Triclinic Ge2ZrSnS2Se6 from first principles

This crystal was derived from TiSnSSe3 (Cm; itself made from SnSe2 by substitution) by replacing Ti by Ge, then replacing 50% of the Sn by Zr in an ordered pattern.

We optimised the atoms and lattice with plane-wave r2SCAN+rVV10 in VASP. We then ran the hybrid HSE06 (VASP) on the result. For comparison we relaxed it with rev-vdW-DF2 (VASP).

Computing times, on virtual CPUs of a shared Intel Xeon server
Method | k-points | One run
r2SCAN+rVV10 (VASP) | 6×6×6 | 5.7 min on 16 CPUs
rev-vdW-DF2 (VASP) | 6×6×6 | 3.1 min on 12 CPUs
HSE06 (VASP) | 4×4×3 | 61 min on 16 CPUs
One run is the wall time to compute the 12-atom cell from scratch, at fixed geometry with those k-points, plus any analysis of its bands, orbitals and charges, which differs between methods.

The formation energy's elemental references include the S8 molecule.

Triclinic, P1 (No. 1), with a = 7.117 Å, b = 7.279 Å, c = 7.388 Å, α = 106.8°, β = 101.7°, γ = 118.5°
S (0.224, 0.434, 0.686), (0.655, 0.916, 0.130)
Ge (0.511, 0.512, 0.996), (0.054, 0.008, 0.552)
Se (0.261, 0.027, 0.323), (0.795, 0.546, 0.825), (0.212, 0.468, 0.165), (0.729, 0.977, 0.647), (0.313, 0.056, 0.851), (0.793, 0.551, 0.319)
Zr (0.958, 0.005, 0.010)
Sn (0.494, 0.500, 0.496)

Method | Band gap (eV) | Formation energy (eV/atom) | Volume per atom (Å³)
r2SCAN+rVV10 | 0.30 | −0.563 | 24.54
HSE06 | 0.69 | n/a | n/a
rev-vdW-DF2 | n/a | −0.479 | 24.36

In r2SCAN+rVV10 the gap is nearly direct in this ordered cell; the valence edge is mainly Se p.